Relaxed structures: Si3GeSn2

In Si3GeSn2, one Si atom in 18 (site 5 of 6) was replaced by Al or Pb. All runs used one cell of 36 atoms, in which the atoms and the lattice relaxed.

Si3GeSn2 (P3m1), relaxed in r2SCAN+rVV10:
{"group": "P3m1", "cell": {"a": 4.089, "c": 20.572}, "sites": [["Ge", "1a", 0, 0, 0.4845], ["Ge", "1a", 0, 0, 0.6711], ["Si", "1a", 0, 0, 0.0232], ["Si", "1a", 0, 0, 0.1381], ["Si", "1a", 0, 0, 0.3671], ["Si", "1c", "2/3", "1/3", 0.5208], ["Si", "1c", "2/3", "1/3", 0.6359], ["Si", "1c", "2/3", "1/3", 0.99], ["Sn", "1a", 0, 0, 0.7991], ["Sn", "1c", "2/3", "1/3", 0.1845], ["Sn", "1c", "2/3", "1/3", 0.3213], ["Sn", "1c", "2/3", "1/3", 0.8644]]}

Al substituting for Si (site 5 of 6) in Si3GeSn2 (P3m1), 1 in 18, relaxed in r2SCAN:
{"group": "P31m", "cell": {"a": 7.105, "c": 20.732}, "sites": [["Al", "1a", 0, 0, 0.8628], ["Ge", "1a", 0, 0, 0.3272], ["Ge", "1a", 0, 0, 0.517], ["Ge", "2b", "1/3", "2/3", 0.3295], ["Ge", "2b", "1/3", "2/3", 0.515], ["Si", "1a", 0, 0, 0.6342], ["Si", "1a", 0, 0, 0.9805], ["Si", "2b", "1/3", "2/3", 0.6314], ["Si", "2b", "1/3", "2/3", 0.8606], ["Si", "2b", "1/3", "2/3", 0.9754], ["Si", "3c", 0, 0.3321, 0.3645], ["Si", "3c", 0, 0.3322, 0.479], ["Si", "3c", 0, 0.3338, 0.0111], ["Sn", "1a", 0, 0, 0.1993], ["Sn", "2b", "1/3", "2/3", 0.2024], ["Sn", "3c", 0, 0.3366, 0.6784], ["Sn", "3c", 0, 0.3367, 0.8142], ["Sn", "3c", 0, 0.3375, 0.1363]]}

Al substituting for Si (site 5 of 6) in Si3GeSn2 (P3m1), 1 in 18, relaxed in PBEsol:
{"group": "P31m", "cell": {"a": 7.071, "c": 20.708}, "sites": [["Al", "1a", 0, 0, 0.8635], ["Ge", "1a", 0, 0, 0.3279], ["Ge", "1a", 0, 0, 0.5169], ["Ge", "2b", "1/3", "2/3", 0.331], ["Ge", "2b", "1/3", "2/3", 0.5145], ["Si", "1a", 0, 0, 0.6339], ["Si", "1a", 0, 0, 0.981], ["Si", "2b", "1/3", "2/3", 0.631], ["Si", "2b", "1/3", "2/3", 0.8606], ["Si", "2b", "1/3", "2/3", 0.9751], ["Si", "3c", 0, 0.3316, 0.365], ["Si", "3c", 0, 0.3319, 0.4793], ["Si", "3c", 0, 0.3343, 0.0102], ["Sn", "1a", 0, 0, 0.1998], ["Sn", "2b", "1/3", "2/3", 0.2038], ["Sn", "3c", 0, 0.3364, 0.8136], ["Sn", "3c", 0, 0.3367, 0.6783], ["Sn", "3c", 0, 0.3387, 0.1354]]}

Al substituting for Si (site 5 of 6) in Si3GeSn2 (P3m1), 1 in 18, relaxed in r2SCAN+rVV10:
{"group": "P31m", "cell": {"a": 7.078, "c": 20.692}, "sites": [["Al", "1a", 0, 0, 0.863], ["Ge", "1a", 0, 0, 0.3272], ["Ge", "1a", 0, 0, 0.5171], ["Ge", "2b", "1/3", "2/3", 0.3296], ["Ge", "2b", "1/3", "2/3", 0.5149], ["Si", "1a", 0, 0, 0.6341], ["Si", "1a", 0, 0, 0.9806], ["Si", "2b", "1/3", "2/3", 0.6313], ["Si", "2b", "1/3", "2/3", 0.8606], ["Si", "2b", "1/3", "2/3", 0.9754], ["Si", "3c", 0, 0.332, 0.3645], ["Si", "3c", 0, 0.3321, 0.479], ["Si", "3c", 0, 0.3339, 0.0111], ["Sn", "1a", 0, 0, 0.1995], ["Sn", "2b", "1/3", "2/3", 0.2028], ["Sn", "3c", 0, 0.3366, 0.8139], ["Sn", "3c", 0, 0.3367, 0.6785], ["Sn", "3c", 0, 0.3377, 0.1362]]}

Pb substituting for Si (site 5 of 6) in Si3GeSn2 (P3m1), 1 in 18, relaxed in r2SCAN:
{"group": "P31m", "cell": {"a": 7.156, "c": 20.75}, "sites": [["Ge", "1a", 0, 0, 0.3274], ["Ge", "1a", 0, 0, 0.5164], ["Ge", "2b", "1/3", "2/3", 0.33], ["Ge", "2b", "1/3", "2/3", 0.513], ["Pb", "1a", 0, 0, 0.8598], ["Si", "1a", 0, 0, 0.6344], ["Si", "1a", 0, 0, 0.9866], ["Si", "2b", "1/3", "2/3", 0.6294], ["Si", "2b", "1/3", "2/3", 0.8634], ["Si", "2b", "1/3", "2/3", 0.9781], ["Si", "3c", 0, 0.3317, 0.364], ["Si", "3c", 0, 0.3319, 0.4784], ["Si", "3c", 0, 0.3352, 0.0131], ["Sn", "1a", 0, 0, 0.1994], ["Sn", "2b", "1/3", "2/3", 0.2028], ["Sn", "3c", 0, 0.3376, 0.1382], ["Sn", "3c", 0, 0.3384, 0.6757], ["Sn", "3c", 0, 0.3631, 0.8116]]}

Pb substituting for Si (site 5 of 6) in Si3GeSn2 (P3m1), 1 in 18, relaxed in PBEsol:
{"group": "P31m", "cell": {"a": 7.124, "c": 20.699}, "sites": [["Ge", "1a", 0, 0, 0.3277], ["Ge", "1a", 0, 0, 0.5163], ["Ge", "2b", "1/3", "2/3", 0.3312], ["Ge", "2b", "1/3", "2/3", 0.5123], ["Pb", "1a", 0, 0, 0.8606], ["Si", "1a", 0, 0, 0.6343], ["Si", "1a", 0, 0, 0.9875], ["Si", "2b", "1/3", "2/3", 0.6288], ["Si", "2b", "1/3", "2/3", 0.8638], ["Si", "2b", "1/3", "2/3", 0.9783], ["Si", "3c", 0, 0.3311, 0.3642], ["Si", "3c", 0, 0.3314, 0.4786], ["Si", "3c", 0, 0.3357, 0.0123], ["Sn", "1a", 0, 0, 0.1994], ["Sn", "2b", "1/3", "2/3", 0.2038], ["Sn", "3c", 0, 0.3386, 0.6755], ["Sn", "3c", 0, 0.3388, 0.1375], ["Sn", "3c", 0, 0.3635, 0.8111]]}

Pb substituting for Si (site 5 of 6) in Si3GeSn2 (P3m1), 1 in 18, relaxed in r2SCAN+rVV10:
{"group": "P31m", "cell": {"a": 7.128, "c": 20.701}, "sites": [["Ge", "1a", 0, 0, 0.3274], ["Ge", "1a", 0, 0, 0.5165], ["Ge", "2b", "1/3", "2/3", 0.3302], ["Ge", "2b", "1/3", "2/3", 0.5129], ["Pb", "1a", 0, 0, 0.8597], ["Si", "1a", 0, 0, 0.6344], ["Si", "1a", 0, 0, 0.9865], ["Si", "2b", "1/3", "2/3", 0.6292], ["Si", "2b", "1/3", "2/3", 0.8635], ["Si", "2b", "1/3", "2/3", 0.9781], ["Si", "3c", 0, 0.3315, 0.364], ["Si", "3c", 0, 0.3317, 0.4784], ["Si", "3c", 0, 0.3353, 0.013], ["Sn", "1a", 0, 0, 0.1995], ["Sn", "2b", "1/3", "2/3", 0.2031], ["Sn", "3c", 0, 0.3379, 0.1381], ["Sn", "3c", 0, 0.3385, 0.6758], ["Sn", "3c", 0, 0.3633, 0.8114]]}
